Li3TaNb2O9 (Cmmm)

This crystal was modelled from K3TaNb2O9 (Cmmm; itself made from KNbO3 by substitution) by replacing K by Li.

VASP relaxed the cell in PBEsol, with PBE PAW potentials (Li_sv, O, Nb_sv, Ta_pv), a 520 eV cutoff, Gaussian smearing of 0.02 eV. That geometry also served for the hybrid HSE06@PBE (GPAW). A copy was also relaxed with the machine-learned potential SevenNet-0.

Computing times, on virtual CPUs of a shared server
Method | k-points | One run
PBEsol (VASP) | 5×5×7 | not given
HSE06@PBE (GPAW) | 3×3×4 | 7.8 min on 6 CPUs
SevenNet-0 | n/a | under 1 s on 1 CPU
One run is the wall time to compute the 15-atom cell from scratch, at fixed geometry with those k-points, plus any analysis of its bands, orbitals and charges, which differs between methods.

A machine-learned potential finds that this structure, once disturbed, distorts and gains at least 68 meV per atom.

data_Li3TaNb2O9
_symmetry_space_group_name_H-M 'Cmmm'
_symmetry_Int_Tables_number 65
_cell_length_a 5.518
_cell_length_b 16.841
_cell_length_c 3.919
_cell_angle_alpha 90
_cell_angle_beta 90
_cell_angle_gamma 90
loop_
_atom_site_label
_atom_site_fract_x
_atom_site_fract_y
_atom_site_fract_z
O1 0.25 0.25 0.5
O2 0 0.3248 0
O3 0.2564 0.082 0.5
O4 0 0 0
Li1 0 0.2054 0
Li2 0 0.5 0
Nb1 0 0.3359 0.5
Ta1 0 0 0.5

Band gap (eV): PBEsol gives 1.79, HSE06@PBE gives 3.71
Formation energy (eV/atom): PBEsol gives −2.572, SevenNet-0 gives −2.446
Volume per atom (Å³): PBEsol gives 12.14, SevenNet-0 gives 12.65
Harmonic-mean electron mass (m_e): PBEsol gives 0.403

In PBEsol the gap is indirect; the valence edge is mainly O p; the conduction edge is mainly Nb d and Ta d.

At 0 K, SevenNet-0 finds it unstable, with imaginary vibration at the zone centre (down to 249i cm⁻¹).